Cd3Zn4Se7 (R3)

The starting structure is that of ZnSe (F-43m), with 3/7 of the Zn replaced by Cd in one ordered arrangement.

We optimised the atoms and lattice with plane-wave HSE06 in our DFT code, keeping the symmetry. For comparison we relaxed it with r2SCAN (our DFT code) and the machine-learned potential PET-OMat-S.

Computing times, on virtual CPUs of a shared Intel Xeon server
Method | k-points | One run
HSE06 (our DFT code) | 2×2×2 | 96 s on 1 CPU
r2SCAN (our DFT code) | 4×4×4 | 2.9 min on 1 CPU
r2SCAN+rVV10 (our DFT code) | 4×4×4 | 83 s on 1 CPU
DD-PBE0 (VASP) | 2×2×2 | not given
PET-OMat-S | n/a | under 1 s on 1 CPU
One run is the wall time to compute the 14-atom cell from scratch, at fixed geometry with those k-points, plus any analysis of its bands, orbitals and charges, which differs between methods. One run of DD-PBE0 (VASP) leaves out the run for its permittivity. Semilocal runs correct the energies, forces and stresses of HSE06 (our DFT code) for a coarse k-mesh, and a single run's time leaves them out.

The HSE06 k-mesh is coarse, which can put its gap about 0.05 eV off.

The crystal is trigonal (R3). Its primitive cell in fractional coordinates:
a, b, c = 7.208, 7.208, 7.208 Å; α, β, γ = 99.55°, 99.55°, 99.55°
Zn 0.426 0.5687 0.8502
Zn 0.8502 0.426 0.5687
Zn 0.5687 0.8502 0.426
Zn 0.2967 0.2967 0.2967
Se 0.4658 0.8758 0.7387
Se 0.1743 0.3403 0.601
Se 0.8758 0.7387 0.4658
Se 0.601 0.1743 0.3403
Se 0.3403 0.601 0.1743
Se 0.0552 0.0552 0.0552
Se 0.7387 0.4658 0.8758
Cd 0.7107 0.1418 0.0049
Cd 0.1418 0.0049 0.7107
Cd 0.0049 0.7107 0.1418

At 0 K, HSE06 finds no imaginary vibration at the zone centre.

Property | HSE06 | r2SCAN | PET-OMat-S
Band gap (eV) | 1.90 | 1.43 | n/a
Formation energy (eV/atom) | −0.820 | −0.802 | −0.665
Volume per atom (Å³) | 25.49 | 25.16 | 26.14
Bulk modulus (GPa) | n/a | n/a | 50
Harmonic-mean electron mass (m_e) | n/a | 0.111 | n/a
Harmonic-mean hole mass (m_e) | n/a | 0.26 | n/a

In HSE06 the gap is direct. LDA in the program GPAW disagrees on the band gap, giving 0.61 eV. Local-orbital PBEsol in the program CP2K disagrees on the band gap, giving 0.72 eV.